Relaxed structures: YInAl6N8

One point defect at a time was put into YInAl6N8: N vacancy (site 2 of 8); N vacancy (site 7 of 8); Al vacancy (site 2 of 6). The perfect cell has 32 atoms. Its lattice was held, and the atoms relaxed.

YInAl6N8 (Pm), relaxed in r2SCAN:
{"group": "Pm", "cell": {"a": 5.548, "b": 3.224, "c": 10.61, "beta": 90.01}, "sites": [["Al", "1a", 0, 0, 0.4979], ["Al", "1a", 0.6652, 0, 0.7278], ["Al", "1a", 0.6679, 0, 0.2689], ["Al", "1b", 0.1641, 0.5, 0.267], ["Al", "1b", 0.1677, 0.5, 0.7314], ["Al", "1b", 0.4992, 0.5, 0.4996], ["In", "1a", 0.9997, 0, 0.9998], ["N", "1a", 0.0001, 0, 0.7888], ["N", "1a", 0.0017, 0, 0.3206], ["N", "1a", 0.6679, 0, 0.55], ["N", "1a", 0.6701, 0, 0.0933], ["N", "1b", 0.1631, 0.5, 0.5531], ["N", "1b", 0.1632, 0.5, 0.0897], ["N", "1b", 0.4983, 0.5, 0.3206], ["N", "1b", 0.5012, 0.5, 0.7778], ["Y", "1b", 0.5039, 0.5, 0.9973]]}

YInAl6N8 (Pm), relaxed in PBEsol:
{"group": "Pm", "cell": {"a": 5.546, "b": 3.227, "c": 10.599, "beta": 90.02}, "sites": [["Al", "1a", 0.0001, 0, 0.4982], ["Al", "1a", 0.6654, 0, 0.7285], ["Al", "1a", 0.6676, 0, 0.2689], ["Al", "1b", 0.1639, 0.5, 0.2668], ["Al", "1b", 0.1676, 0.5, 0.732], ["Al", "1b", 0.4991, 0.5, 0.5], ["In", "1a", 0.9998, 0, 0.9991], ["N", "1a", 0.0002, 0, 0.789], ["N", "1a", 0.0018, 0, 0.3202], ["N", "1a", 0.6677, 0, 0.55], ["N", "1a", 0.6698, 0, 0.0926], ["N", "1b", 0.163, 0.5, 0.5531], ["N", "1b", 0.1636, 0.5, 0.089], ["N", "1b", 0.4982, 0.5, 0.3204], ["N", "1b", 0.5014, 0.5, 0.7786], ["Y", "1b", 0.5042, 0.5, 0.9971]]}

A neutral N vacancy (site 2 of 8) in YInAl6N8 (Pm), 32-atom cell, spin-polarized, relaxed in r2SCAN:
31
Lattice="-5.5478 -3.2242 0.0005 5.5478 -3.2242 -0.0005 -0.0008 -3.2242 10.6104" pbc="T T T"
In -0.009 -6.376 0.006
In -0.009 -3.296 0.006
N 0.855 -1.612 0.931
N -1.85 -3.245 1.021
N 3.698 -3.204 1.021
N 0.972 -4.836 1.063
Al 0.908 -1.612 2.807
Al 0.928 -4.836 2.895
Al -1.85 -3.238 2.863
Al 3.698 -3.211 2.863
N 0.01 -6.446 3.445
N -2.797 -4.836 3.409
N 0.01 -3.226 3.445
N 2.779 -4.836 3.456
Al -0.022 -6.51 5.308
Al -2.786 -4.836 5.287
Al 2.84 -4.836 5.32
Al -0.022 -3.163 5.308
N -1.849 -6.434 5.83
N -1.849 -3.239 5.83
N -4.624 -4.836 5.869
Al 3.696 -6.466 7.717
Al -1.852 -6.431 7.718
Al 0.922 -4.836 7.716
Al 0.933 -8.06 7.768
N 0.01 -6.424 8.23
N -2.768 -4.836 8.25
N 2.767 -4.836 8.162
N 0.01 -3.249 8.23
Y -2.738 -4.836 10.608
Y 2.772 -4.836 10.56

A neutral N vacancy (site 2 of 8) in YInAl6N8 (Pm), 32-atom cell, spin-polarized, relaxed in PBEsol:
31
Lattice="-5.5462 -3.2267 0.0012 5.5462 -3.2267 -0.0012 -0.0021 -3.2267 10.5992" pbc="T T T"
N 0.872 -1.613 0.938
N 0.938 -4.84 1.004
N -1.853 -3.246 1.003
N 3.694 -3.207 1.002
Al 0.91 -1.613 2.816
Al 0.92 -4.84 2.859
Al -1.849 -3.24 2.858
Al 3.697 -3.214 2.857
N 0.012 -6.448 3.43
N -2.792 -4.84 3.406
N 2.771 -4.84 3.432
N 0.012 -3.232 3.43
Al -0.006 -6.498 5.307
Al -2.779 -4.84 5.293
Al 2.822 -4.84 5.314
Al -0.006 -3.183 5.307
N -1.843 -6.441 5.828
N -1.843 -3.239 5.828
N -4.62 -4.84 5.871
Al 3.694 -6.467 7.72
Al -1.853 -6.44 7.721
Al 0.915 -4.84 7.696
Al 0.936 -8.067 7.767
N 2.765 -4.84 8.173
N 0.008 -6.439 8.276
N -2.764 -4.84 8.256
N 0.008 -3.241 8.276
Y 2.768 -4.84 10.542
In -0.015 -9.642 10.589
In -0.015 -6.492 10.589
Y -2.745 -4.84 10.587

A neutral N vacancy (site 7 of 8) in YInAl6N8 (Pm), 32-atom cell, relaxed in r2SCAN:
31
Lattice="-5.5478 -3.2242 0.0005 5.5478 -3.2242 -0.0005 -0.0008 -3.2242 10.6104" pbc="T T T"
In 0.019 -6.374 0
In 0.019 -3.298 0
N 0.876 -1.612 0.926
N -1.832 -3.231 1.034
N 3.716 -3.217 1.033
N 1.021 -4.836 1.094
Al 0.895 -1.612 2.795
Al 0.867 -4.836 2.906
Al -1.809 -3.3 2.856
Al 3.739 -3.149 2.856
N 0.004 -6.46 3.43
N -2.804 -4.836 3.417
N 0.004 -3.212 3.43
Al -0.003 -6.463 5.314
Al -2.803 -4.836 5.319
Al 2.769 -4.836 5.323
Al -0.003 -3.21 5.314
N -1.859 -6.45 5.806
N 0.912 -4.836 5.811
N -1.859 -3.223 5.806
N -4.645 -4.836 5.861
Al 3.686 -6.451 7.715
Al -1.861 -6.446 7.715
Al 0.917 -4.836 7.733
Al 0.912 -8.06 7.765
N -2.777 -4.836 8.232
N 2.768 -4.836 8.217
N -0.011 -6.431 8.275
N -0.011 -3.241 8.275
Y -2.716 -4.836 10.586
Y 2.791 -4.836 10.563

A neutral N vacancy (site 7 of 8) in YInAl6N8 (Pm), 32-atom cell, relaxed in PBEsol:
31
Lattice="-5.5462 -3.2267 0.0012 5.5462 -3.2267 -0.0012 -0.0021 -3.2267 10.5992" pbc="T T T"
N 0.887 -1.613 0.923
N -1.842 -3.227 1.024
N 3.704 -3.227 1.023
N 0.991 -4.84 1.051
Al 0.898 -1.613 2.796
Al 0.869 -4.84 2.881
Al -1.816 -3.292 2.858
Al 3.73 -3.162 2.856
N 0.008 -6.465 3.42
N -2.804 -4.84 3.415
N 0.008 -3.215 3.42
Al 0.001 -6.466 5.308
Al -2.799 -4.84 5.32
Al 2.77 -4.84 5.306
Al 0.001 -3.214 5.308
N -1.856 -6.456 5.803
N 0.914 -4.84 5.812
N -1.856 -3.224 5.803
N -4.644 -4.84 5.859
Al -1.859 -6.453 7.716
Al 3.688 -6.454 7.715
Al 0.922 -4.84 7.736
Al 0.915 -8.067 7.764
N -2.772 -4.84 8.231
N 2.772 -4.84 8.226
N -0.006 -6.44 8.285
N -0.006 -3.24 8.285
In 0.008 -9.628 10.589
In 0.008 -6.506 10.589
Y -2.729 -4.84 10.567
Y 2.794 -4.84 10.553

A neutral Al vacancy (site 2 of 6) in YInAl6N8 (Pm), 32-atom cell, spin-polarized, relaxed in r2SCAN:
31
Lattice="-5.5478 -3.2242 0.0005 5.5478 -3.2242 -0.0005 -0.0008 -3.2242 10.6104" pbc="T T T"
In -0.022 -6.43 0.038
In -0.022 -3.243 0.038
N 0.884 -1.612 0.947
N 0.92 -4.836 0.989
N -1.869 -3.242 0.996
N 3.678 -3.206 0.995
Al 0.922 -4.836 2.85
Al -1.854 -3.235 2.848
Al 3.694 -3.213 2.847
Al 0.913 -1.612 2.818
N 0.006 -6.454 3.394
N -2.793 -4.836 3.406
N 2.779 -4.836 3.414
N 0.006 -3.218 3.394
Al 0.007 -6.475 5.275
Al -2.767 -4.836 5.291
Al 2.84 -4.836 5.319
Al 0.007 -3.198 5.275
N 0.951 -4.836 5.631
N -1.816 -6.43 5.824
N -1.816 -3.242 5.824
N -4.629 -4.836 5.872
Al 3.694 -6.477 7.701
Al -1.854 -6.419 7.702
Al 0.948 -8.06 7.762
N -2.764 -4.836 8.241
N 2.993 -4.836 8.252
N -0.142 -6.685 8.497
N -0.142 -2.987 8.497
Y 2.76 -4.836 10.524
Y -2.758 -4.836 10.582

A neutral Al vacancy (site 2 of 6) in YInAl6N8 (Pm), 32-atom cell, spin-polarized, relaxed in PBEsol (doubtful):
31
Lattice="-5.5462 -3.2267 0.0012 5.5462 -3.2267 -0.0012 -0.0021 -3.2267 10.5992" pbc="T T T"
In -0.016 -6.433 0.034
In -0.016 -3.247 0.034
N 0.9 -1.613 0.934
N 0.929 -4.84 0.987
N -1.87 -3.255 0.987
N 3.677 -3.199 0.985
Al -1.849 -3.241 2.85
Al 3.697 -3.213 2.849
Al 0.916 -1.613 2.819
Al 0.928 -4.84 2.86
N 0.011 -6.46 3.387
N -2.791 -4.84 3.398
N 2.787 -4.84 3.404
N 0.011 -3.221 3.387
Al 0.021 -6.465 5.282
Al -2.768 -4.84 5.288
Al 2.836 -4.84 5.329
Al 0.021 -3.215 5.282
N 0.966 -4.84 5.646
N -1.812 -6.429 5.811
N -1.812 -3.251 5.811
N -4.627 -4.84 5.868
Al 3.678 -6.487 7.688
Al -1.868 -6.42 7.689
Al 0.933 -8.067 7.759
N -2.778 -4.84 8.249
N 2.959 -4.84 8.211
N -0.17 -6.704 8.499
N -0.17 -2.977 8.499
Y 2.763 -4.84 10.483
Y -2.75 -4.84 10.575
